Relaxed structures: Si

In pure Si, every Si atom was replaced by C, Ge or Sn. Each began in the structure of Si, and the atoms and the lattice relaxed within its symmetry.

Ge (Ia-3), relaxed in LDA (CP2K):
{"group": "Ia-3", "cell": {"a": 6.854}, "sites": [["Ge", "16c", 0.1484, 0.1484, 0.1484]]}
